KInBr3 (R-3)

KInBr3 was modelled from KInCl3 (R-3) by replacing Cl by Br.

Method
r2SCAN: meta-GGA DFT (VASP), gave the structure
HSE06: hybrid DFT (VASP), at the r2SCAN geometry
PBEsol: plane-wave DFT (VASP), relaxed for itself
SevenNet-l3i5: machine-learned potential, relaxed for itself

Computing times, on virtual CPUs of a shared Intel Xeon server
Method | k-points | One run
r2SCAN (VASP) | 4×4×4 | not given
r2SCAN (GPAW) | 4×4×4 | 13 min on 2 CPUs
PBEsol (VASP) | 4×4×4 | not given
HSE06 (VASP) | 2×2×2 | not given
DD-PBE0 (VASP) | 2×2×2 | not given
SevenNet-l3i5 | n/a | under 1 s on 1 CPU
One run is the wall time to compute the 10-atom cell from scratch, at fixed geometry with those k-points, plus any analysis of its bands, orbitals and charges, which differs between methods. One run of DD-PBE0 (VASP) leaves out the run for its permittivity.

The formation energy's elemental references include the Br2 molecule.

Structure
data_KInBr3
_symmetry_space_group_name_H-M 'R-3'
_symmetry_Int_Tables_number 148
_cell_length_a 8.166
_cell_length_b 8.166
_cell_length_c 18.84
_cell_angle_alpha 90
_cell_angle_beta 90
_cell_angle_gamma 120
loop_
_atom_site_label
_atom_site_fract_x
_atom_site_fract_y
_atom_site_fract_z
Br1 0.0459 0.2904 0.0831
K1 0 0 0.2248
In1 0 0 0
In2 0 0 0.5

K has 6 Br at 3.32 to 3.46 Å; In has 6 Br at 2.71 to 3.20 Å.

Properties
Band gap (eV): r2SCAN gives 1.78, HSE06 gives 2.21, PBEsol gives 1.20
Formation energy (eV/atom): r2SCAN gives −1.463, PBEsol gives −1.286, SevenNet-l3i5 gives −1.277
Volume per atom (Å³): r2SCAN gives 36.27, PBEsol gives 35.08, SevenNet-l3i5 gives 37.58
Bulk modulus (GPa): r2SCAN gives 16, PBEsol gives 17, SevenNet-l3i5 gives 15
Harmonic-mean electron mass (m_e): r2SCAN gives 0.483, PBEsol gives 0.411
Harmonic-mean hole mass (m_e): r2SCAN gives 1.26, PBEsol gives 1.07

In r2SCAN the gap is indirect; the valence edge is mainly Br p and In s; the conduction edge is mainly In s and Br p. The hybrid DD-PBE0 in the program VASP disagrees on the band gap, giving 2.81 eV.

Stability
At 0 K, PBEsol finds no imaginary vibration at the zone centre.